Relaxed structures: HfZr4O10

In HfZr4O10, one Hf atom in 4 was replaced by V, Y or Nb. All runs used one cell of 60 atoms, in which the atoms and the lattice relaxed.

V substituting for Hf in HfZr4O10 (I4/m), 1 in 4, spin-polarized, relaxed in PBE:
{"group": "I4/m", "cell": {"a": 11.399, "c": 10.199}, "sites": [["Hf", "2b", 0, 0, 0.5], ["Hf", "4d", 0, 0.5, 0.25], ["O", "16i", 0.0479, 0.8552, 0.1215], ["O", "16i", 0.0488, 0.349, 0.1255], ["O", "16i", 0.0489, 0.3505, 0.3748], ["O", "16i", 0.0511, 0.8502, 0.3748], ["O", "16i", 0.248, 0.7506, 0.1255], ["V", "2a", 0, 0, 0], ["Zr", "8h", 0.0994, 0.6991, 0.5], ["Zr", "8h", 0.1, 0.7026, 0], ["Zr", "16i", 0.0992, 0.1991, 0.2479]]}

Y substituting for Hf in HfZr4O10 (I4/m), 1 in 4, relaxed in PBE:
{"group": "I4/m", "cell": {"a": 11.468, "c": 10.252}, "sites": [["Hf", "2b", 0, 0, 0.5], ["Hf", "4d", 0, 0.5, 0.25], ["O", "16i", 0.0477, 0.8507, 0.3763], ["O", "16i", 0.0509, 0.3521, 0.1247], ["O", "16i", 0.051, 0.3504, 0.3742], ["O", "16i", 0.0525, 0.8434, 0.13], ["O", "16i", 0.2469, 0.7505, 0.3756], ["Y", "2a", 0, 0, 0], ["Zr", "8h", 0.0988, 0.7006, 0.5], ["Zr", "8h", 0.0997, 0.7, 0], ["Zr", "16i", 0.1004, 0.1999, 0.25]]}

Nb substituting for Hf in HfZr4O10 (I4/m), 1 in 4, spin-polarized, relaxed in PBE:
{"group": "I4/m", "cell": {"a": 11.426, "c": 10.211}, "sites": [["Hf", "2b", 0, 0, 0.5], ["Hf", "4d", 0, 0.5, 0.25], ["Nb", "2a", 0, 0, 0], ["O", "16i", 0.0493, 0.3503, 0.3746], ["O", "16i", 0.0495, 0.3499, 0.1254], ["O", "16i", 0.0496, 0.8512, 0.123], ["O", "16i", 0.05, 0.8504, 0.375], ["O", "16i", 0.2496, 0.7499, 0.1252], ["Zr", "8h", 0.1, 0.6998, 0.5], ["Zr", "8h", 0.1003, 0.6998, 0], ["Zr", "16i", 0.0996, 0.1995, 0.2491]]}
